Relaxed structures: BaHgPb

The amount of Sr in BaHgPb was varied, by putting it in place of one Ba atom in cells of 24 and 12 atoms. In each cell the atoms and the lattice relaxed.

Sr substituting for Ba in BaHgPb (C2/m), 12.5% Sr, relaxed in PBEsol (VASP):
24
Lattice="-5.7895 5.2237 6.0486 5.7895 5.2237 -6.0486 -6.186 -5.2237 -6.0868" pbc="T T T"
Hg -2.553 0 -7.846
Pb -1.638 2.637 -6.598
Pb -4.732 5.224 -5.565
Pb -4.74 0 -5.51
Pb 1.241 2.618 -5.517
Ba -7.391 -2.61 -4.262
Hg -3.813 -2.645 -4.294
Ba -7.391 2.61 -4.262
Hg -3.813 2.645 -4.294
Sr -1.427 5.224 -4.265
Ba -1.411 0 -4.244
Hg 2.095 5.224 -4.237
Hg -8.348 0 -1.818
Ba -4.79 0 -1.83
Hg -2.351 2.607 -1.806
Ba 1.2 2.637 -1.833
Ba -4.771 5.224 -1.838
Hg -2.351 7.84 -1.806
Ba 1.2 7.811 -1.833
Pb -1.406 5.224 -0.603
Pb -1.458 0 -0.518
Pb -7.428 2.586 -0.549
Pb -4.548 2.605 0.532
Hg -3.608 5.224 1.753

Sr substituting for Ba in BaHgPb (C2/m), 25% Sr, relaxed in PBEsol (VASP):
12
Lattice="5.9827 -2.5956 0.0293 0.2107 2.6011 6.0568 -5.9877 -7.7984 -0.0335" pbc="T T T"
Pb -4.52 -7.789 0.507
Pb 1.443 -5.194 0.55
Sr -1.219 -7.802 1.81
Hg -3.676 -5.215 1.786
Ba -1.21 -2.602 1.818
Hg 2.379 -2.57 1.799
Hg -2.15 -5.203 4.238
Ba 1.396 -5.186 4.231
Ba 1.407 0.003 4.227
Hg 3.859 -2.593 4.281
Pb -1.244 -2.63 5.541
Pb 4.771 0.025 5.525
